Relaxed structures: Ta3TiC3Si

Films of Ta3TiC3Si with (010) faces were cut to different thicknesses. Each has the bulk's composition, and bare surfaces. Indices refer to the conventional cell of the ordered crystal (Cm). The in-plane lattice was held at the bulk's, and all atoms relaxed.

Ta3TiC3Si (Cm), relaxed in r2SCAN:
{"group": "Cm", "cell": {"a": 10.376, "b": 3.049, "c": 6.979, "beta": 98.85}, "sites": [["C", "2a", 0.1266, 0.5, 0.871], ["C", "2a", 0.3681, 0, 0.0661], ["C", "2a", 0.3803, 0.5, 0.6857], ["Si", "2a", 0.1264, 0, 0.3773], ["Ta", "2a", 0.0029, 0.5, 0.6029], ["Ta", "2a", 0.2456, 0.5, 0.1458], ["Ta", "2a", 0.4929, 0.5, 0.9769], ["Ti", "2a", 0.2573, 0, 0.7743]]}

The (010) surface of Ta3TiC3Si (Cm), 4.6 Å film, relaxed in PBEsol:
24
Lattice="6.9527 0.0002 0 -2.4382 9.6578 0 0 0 16.0464" pbc="T T F"
C 0.454 5.779 6.445
C 6.228 1.104 6.497
Ta 4.372 7.433 6.537
C -0.904 8.533 6.467
Ti 0.732 2.419 6.552
Ta 5.68 4.853 6.619
Ta 2.978 0.351 6.742
Si 3.277 3.275 6.759
C 1.796 1.509 8.023
Ta 5.238 2.024 8.023
C -0.262 3.591 8.023
Ta 1.411 4.927 8.023
C 4.926 6.124 8.023
Ti -0.085 7.315 8.023
Si 2.314 8.432 8.023
Ta -2.101 9.651 8.023
Ta 2.978 0.351 9.304
Si 3.277 3.275 9.287
Ta 5.68 4.853 9.428
C 6.228 1.104 9.549
Ti 0.732 2.419 9.495
Ta 4.372 7.433 9.51
C 0.454 5.779 9.601
C -0.904 8.533 9.579

The (010) surface of Ta3TiC3Si (Cm), 4.6 Å film, relaxed in r2SCAN:
24
Lattice="6.9753 0.3012 0 -2.028 10.1767 0 0 0 16.0464" pbc="T T F"
C 0.582 6.122 6.442
C 6.407 1.647 6.529
Ta 4.738 8.172 6.524
C -0.567 9.007 6.476
Ti 0.967 2.543 6.598
Ta 5.843 5.508 6.622
Ta 2.97 0.172 6.741
Si 3.442 3.789 6.775
Ta 0.281 0.066 8.023
C 1.918 1.451 8.023
Ta 5.429 2.622 8.023
C -0.096 3.835 8.023
Ta 1.511 5.228 8.023
C 5.182 6.851 8.023
Ti 0.196 7.702 8.023
Si 2.713 8.944 8.023
Ta 2.97 0.172 9.306
Si 3.442 3.789 9.271
Ti 0.967 2.543 9.448
Ta 5.843 5.508 9.424
C 6.407 1.647 9.517
Ta 4.738 8.172 9.523
C 0.582 6.122 9.604
C -0.567 9.007 9.57

The (010) surface of Ta3TiC3Si (Cm), 6.1 Å film, relaxed in PBEsol:
32
Lattice="6.9527 0.0002 0 -2.4382 9.6578 0 0 0 17.5696" pbc="T T F"
C 0.358 5.948 5.823
Ta 5.656 4.869 6.171
Si 3.491 3.052 6.493
C -1.052 9.207 6.721
Ta 4.025 8.133 6.8
Ti 1.184 1.924 6.943
Ta 1.529 4.927 7.156
C -0.077 3.596 7.286
Ti -0.178 7.297 7.282
C 5.472 0.23 7.44
Ta 3.298 0.367 7.37
C 4.921 6.253 7.498
Ta 5.485 2.237 8.17
Ta 0.371 0.125 8.631
Si 1.918 8.003 8.666
C 2.154 1.44 8.817
C 0.935 6.269 8.752
Si 3.137 3.174 8.904
Ta -0.849 4.954 8.939
Ta 4.266 7.066 9.4
C 6.14 1.424 10.072
C 4.253 5.059 10.129
Ta 2.079 5.195 10.2
Ti 1.041 2.468 10.288
C -1.296 8.425 10.284
Ta 2.748 0.098 10.414
Ti -0.035 6.753 10.627
Ta 5.244 3.304 10.769
C 0.167 4.378 10.849
Si 2.272 7.881 11.077
Ta 6.875 0.04 11.399
C 1.577 1.119 11.747

The (010) surface of Ta3TiC3Si (Cm), 6.1 Å film, relaxed in r2SCAN:
32
Lattice="6.9753 0.3012 0 -2.028 10.1767 0 0 0 17.5696" pbc="T T F"
C 0.495 6.223 5.764
Ta 5.812 5.519 6.204
Si 3.595 3.413 6.473
C -0.576 9.708 6.782
Ta 4.423 9.012 6.889
Ti 1.324 2.068 6.96
Ta 1.643 5.13 7.087
Ti 0.168 7.675 7.184
C 0.029 3.819 7.253
C 5.558 0.681 7.426
Ta 3.37 0.425 7.457
C 5.25 7.044 7.502
Ta 5.618 2.721 8.104
Ta 0.409 0.221 8.633
C 1.298 6.622 8.661
Si 2.177 8.454 8.714
C 2.312 1.533 8.908
Si 3.191 3.365 8.856
Ta -0.605 5.31 8.937
Ta 4.604 7.809 9.465
C 6.264 1.956 10.067
Ta 2.356 5.513 10.113
C 4.544 5.769 10.144
C -0.986 8.907 10.316
Ti 1.182 2.587 10.386
Ta 0.629 10.218 10.483
Ti 0.31 7.157 10.61
Ta 5.437 3.924 10.681
C 0.438 4.62 10.788
Si 2.581 8.502 11.097
Ta 6.826 0.431 11.366
C 1.509 1.135 11.806

The (010) surface of Ta3TiC3Si (Cm), 7.6 Å film, relaxed in PBEsol:
40
Lattice="6.9527 0.0002 0 -2.4382 9.6578 0 0 0 19.0929" pbc="T T F"
C 0.489 5.812 6.436
C -0.958 8.521 6.425
C 6.217 1.115 6.508
Ta 4.277 7.431 6.54
Ti 0.783 2.388 6.568
Ta 5.722 4.842 6.641
Ta 2.947 0.319 6.66
Si 3.255 3.187 6.777
Ta 1.491 4.95 7.94
C 1.905 1.448 8.003
Ta 5.249 2.069 7.999
C -0.168 3.598 7.969
C 4.906 6.077 7.995
Ti -0.198 7.307 8.003
Si 2.224 8.55 8.006
Ta -2.108 9.636 7.984
Ta 2.909 0.344 9.546
C 6.182 1.012 9.546
Ti 0.831 2.407 9.546
Si 3.393 3.441 9.546
Ta -1.104 4.854 9.546
C 0.74 6.091 9.546
Ta 4.097 7.212 9.546
C -1.081 8.468 9.546
C 1.905 1.448 11.09
Ta 5.249 2.069 11.094
C -0.168 3.598 11.124
C 4.906 6.077 11.098
Ti -0.198 7.307 11.089
Si 2.224 8.55 11.087
Ta -2.108 9.636 11.109
Ta 1.491 4.95 11.152
Si 3.255 3.187 12.316
Ta 2.947 0.319 12.433
Ti 0.783 2.388 12.525
Ta 5.722 4.842 12.452
C 6.217 1.115 12.585
Ta 4.277 7.431 12.553
C 0.489 5.812 12.657
C -0.958 8.521 12.668

The (010) surface of Ta3TiC3Si (Cm), 7.6 Å film, relaxed in r2SCAN:
40
Lattice="6.9753 0.3012 0 -2.028 10.1767 0 0 0 19.0929" pbc="T T F"
C -0.817 8.944 6.414
C 6.486 1.762 6.529
C 0.69 6.196 6.466
Ta 4.548 8.036 6.523
Ta -1.007 5.204 6.647
Ta 0.731 10.212 6.578
Ti 1.141 2.519 6.684
Si 3.571 3.951 6.763
Si 2.591 9.071 7.826
Ta 0.183 0.038 7.949
C 2.013 1.276 8.038
Ta 5.509 2.755 7.986
C 0.09 3.859 7.965
Ta 1.657 5.258 7.955
C 5.173 6.772 8.024
Ti 0.043 7.679 7.983
C 6.229 1.536 9.546
Ti 1.129 2.47 9.546
Si 3.607 4.028 9.546
Ta -0.923 5.212 9.546
C 0.933 6.457 9.546
Ta 4.378 7.988 9.546
C -0.87 8.929 9.546
Ta 0.807 10.208 9.546
Ta 0.183 0.038 11.144
C 2.013 1.276 11.055
Ta 5.509 2.755 11.107
C 0.09 3.859 11.128
Ta 1.657 5.258 11.138
C 5.173 6.772 11.069
Ti 0.043 7.679 11.11
Si 2.591 9.071 11.267
Si 3.571 3.951 12.33
Ti 1.141 2.519 12.409
Ta -1.007 5.204 12.446
Ta 0.731 10.212 12.515
C 6.486 1.762 12.564
C 0.69 6.196 12.627
Ta 4.548 8.036 12.57
C -0.817 8.944 12.679
